Relaxed structures: RuPtO4

One point defect at a time was put into RuPtO4: O vacancy (next to 2 Pt and 1 Ru); N interstitial; B interstitial. The perfect cell has 24 atoms. Its lattice was held, and the atoms relaxed.

A neutral O vacancy (next to 2 Pt and 1 Ru) in RuPtO4 (P21/c), 24-atom cell, relaxed in r2SCAN:
23
Lattice="3.5676 0 5.1681 -1.9347 4.4953 5.1543 -1.9347 -4.4953 5.1543" pbc="T T T"
Pt 0.009 0.056 0.118
Pt -0.914 2.153 2.5
O 0.641 -1.328 3.387
O -0.752 1.357 4.33
O -0.767 -3.089 4.418
Ru 0.811 2.238 5.14
Ru 0.816 -2.225 5.169
O 2.396 -1.351 6
O -0.323 -0.888 5.958
O -0.31 3.614 5.994
O -1.737 0.874 6.94
O 0.995 1.311 6.913
O 0.939 -3.117 6.951
Ru -0.166 0 7.738
Ru -0.138 4.48 7.732
Pt 2.585 -2.248 7.764
O -1.265 -1.392 8.492
O 1.424 -0.855 8.536
O 0.019 -3.598 9.54
O 0.001 0.9 9.52
Pt 1.626 0.001 10.317
O 0.476 -1.421 11.077
O -0.529 -0.836 13.631

A neutral O vacancy (next to 2 Pt and 1 Ru) in RuPtO4 (P21/c), 24-atom cell, relaxed in PBEsol:
23
Lattice="3.562 0 5.149 -1.9276 4.4815 5.1325 -1.9276 -4.4815 5.1325" pbc="T T T"
Pt 0.013 0.049 0.114
Pt -0.905 2.143 2.495
O 0.641 -1.321 3.38
O -0.748 1.361 4.32
O -0.765 -3.076 4.407
Ru 0.816 -2.218 5.148
Ru 0.814 2.23 5.124
O -0.315 -0.882 5.941
O 2.394 -1.353 5.968
O -0.305 3.601 5.973
O 0.928 -3.101 6.917
O -1.728 0.864 6.918
O 1.001 1.308 6.882
Pt 2.581 -2.244 7.734
Ru -0.159 -0.001 7.708
Ru -0.146 4.472 7.698
O -1.255 -1.393 8.466
O 1.427 -0.844 8.495
O 0.024 -3.591 9.498
O 0.003 0.893 9.475
Pt 1.628 -0.001 10.278
O 0.487 -1.43 11.03
O -0.527 -0.817 13.56

A neutral N interstitial in RuPtO4 (P21/c), 24-atom cell, relaxed in r2SCAN:
25
Lattice="3.5676 0 5.1681 -1.9347 4.4953 5.1543 -1.9347 -4.4953 5.1543" pbc="T T T"
O 0.135 0.838 1.82
O 0.662 -1.355 3.358
O -0.801 -3.087 4.358
O -0.821 1.353 4.387
Pt 3.548 0.008 5.168
Ru 0.754 2.249 5.2
O 0.546 -0.425 5.869
N -0.58 -1.084 5.979
O -0.331 3.631 5.958
O -1.79 0.792 6.961
O 0.844 1.524 7.091
Ru -0.178 -4.464 7.742
Ru -0.176 -0.035 7.749
Pt 2.553 2.252 7.79
O 1.436 -0.865 8.508
O -1.297 -1.403 8.562
O 0.007 -3.554 9.523
O -0.127 0.808 9.487
Pt 1.535 -0.052 10.326
Ru -1.086 2.223 10.284
O 0.697 2.857 10.974
O 0.383 -1.404 11.141
O -0.959 1.349 12.087
Pt 0.673 2.227 12.873
O -0.493 -0.795 13.679

A neutral N interstitial in RuPtO4 (P21/c), 24-atom cell, relaxed in PBEsol:
25
Lattice="3.562 0 5.149 -1.9276 4.4815 5.1325 -1.9276 -4.4815 5.1325" pbc="T T T"
O 0.127 0.816 1.821
O 0.664 -1.355 3.352
O -0.81 -3.055 4.354
O -0.815 1.353 4.374
Pt 3.542 0.006 5.147
Ru 0.755 2.237 5.179
O 0.568 -0.42 5.845
O -0.326 3.621 5.94
N -0.569 -1.072 5.96
O -1.787 0.778 6.947
O 0.832 1.53 7.061
Ru -0.173 -4.454 7.71
Ru -0.175 -0.034 7.721
Pt 2.552 2.243 7.756
O -1.284 -1.407 8.528
O 1.44 -0.847 8.462
O 0.012 -3.547 9.474
O -0.131 0.8 9.453
Ru -1.078 2.215 10.242
Pt 1.54 -0.05 10.287
O 0.708 2.832 10.917
O 0.389 -1.41 11.089
O -0.958 1.35 12.029
Pt 0.674 2.222 12.822
O -0.475 -0.775 13.608

A neutral B interstitial in RuPtO4 (P21/c), 24-atom cell, relaxed in r2SCAN:
25
Lattice="3.5676 0 5.1681 -1.9347 4.4953 5.1543 -1.9347 -4.4953 5.1543" pbc="T T T"
Pt -0.96 -2.199 2.594
O 0.649 -1.313 3.389
O 1.914 0.811 4.336
O -0.955 -2.925 4.526
O -0.941 1.638 4.507
Ru 0.83 2.188 5.152
B -1.437 -2.238 5.773
O 2.388 -1.354 6.008
O -0.497 -1.15 6.011
O -1.582 -3.348 6.746
O 0.928 1.316 6.905
O -1.873 0.754 7.026
Ru -0.188 -0.009 7.759
Pt 2.547 2.25 7.801
O 1.556 -0.678 8.451
O -1.26 -1.378 8.574
O 1.238 3.408 8.641
O 0.008 0.894 9.456
Pt 1.631 0.105 10.285
Ru -0.997 2.206 10.265
Pt 1.635 4.392 10.296
O 0.783 -1.616 10.966
O -2.15 -0.862 11.099
O -0.884 1.348 12.073
Ru -2.032 0.006 12.86

A neutral B interstitial in RuPtO4 (P21/c), 24-atom cell, relaxed in PBEsol:
25
Lattice="3.562 0 5.149 -1.9276 4.4815 5.1325 -1.9276 -4.4815 5.1325" pbc="T T T"
Pt -0.956 -2.193 2.582
O 0.642 -1.294 3.384
O 1.912 0.816 4.31
O -0.93 -2.921 4.506
O -0.937 1.653 4.506
Ru 0.831 2.178 5.128
B -1.423 -2.239 5.753
O 2.347 -1.326 5.987
O -0.48 -1.148 6.002
O -1.566 -3.35 6.73
O 0.924 1.304 6.866
O -1.864 0.739 7.008
Ru -0.183 -0.008 7.729
Pt 2.544 2.242 7.767
O 1.559 -0.661 8.407
O -1.246 -1.372 8.543
O 1.217 3.387 8.6
O 0.011 0.902 9.405
Pt 1.639 0.105 10.246
Ru -0.99 2.199 10.225
Pt 1.635 4.376 10.252
O 0.784 -1.619 10.911
O -2.132 -0.864 11.055
O -0.87 1.333 12.019
Ru -2.017 0.002 12.804
